Relaxed structures: K6BiSbS8

The amount of Sr in K6BiSbS8 was varied, by putting it in place of one K atom (site 1 of 4) in cells of 32 and 16 atoms. In each cell the atoms and the lattice relaxed.

Sr substituting for K (site 1 of 4) in K6BiSbS8 (Cm), 8.33% Sr, spin-polarized, relaxed in PBE (VASP):
32
Lattice="-7.5421 -7.9814 0 7.9372 0.0539 7.7584 -7.9217 -0.0685 7.7425" pbc="T T T"
S -3.188 -4.541 1.287
S -8.362 -7.207 1.668
K -6.082 -5.988 3.97
K -2.11 -5.56 4.013
Bi 2.082 -1.967 3.979
K -1.908 -1.571 3.97
Bi -5.871 -2.006 4.057
S -4.28 -3.51 5.361
S 0.674 -0.637 5.63
S -2.905 -7.486 6.479
S -0.232 -4.658 6.479
S -10.774 -7.601 6.593
S -8.105 -4.776 6.593
K -13.542 -6.365 7.832
Sb -1.695 -5.953 7.822
K -9.495 -2.083 7.832
K -5.627 -6.521 7.888
Sr -5.43 -2.423 7.897
K 2.459 -2.323 7.903
K -1.349 -1.994 7.888
Sb -9.568 -6.067 7.95
S -3.235 -4.497 8.951
S -8.29 -7.274 9.554
S -7.27 -3.39 10.099
S -4.569 -0.531 10.099
S 0.512 -3.326 10.383
S 3.35 -0.323 10.383
K -6.112 -5.983 11.763
K -2.086 -5.583 11.767
K -1.914 -1.541 11.763
S -4.241 -3.547 12.984
S 0.804 -0.76 13.69

Sr substituting for K (site 1 of 4) in K6BiSbS8 (Cm), 16.7% Sr, spin-polarized, relaxed in PBE (VASP):
16
Lattice="-0.0056 0.0207 7.6644 8.1737 0.23 -0.0058 -0.2257 7.7607 0.0213" pbc="T T T"
Sb 5.979 2.112 0.147
K 1.868 1.992 0.156
Sr 2.613 5.9 0.156
K 6.642 6.014 0.156
S 4.583 3.673 1.305
S 7.351 0.997 1.723
S 0.664 4.568 2.101
S 3.304 7.53 2.578
K 1.264 1.993 3.986
K 5.254 2.11 3.979
Bi 1.903 5.895 3.988
K 5.987 6.022 3.991
S 3.401 4.347 5.396
S 0.582 7.139 5.879
S 7.286 3.323 6.241
S 4.673 0.495 6.648
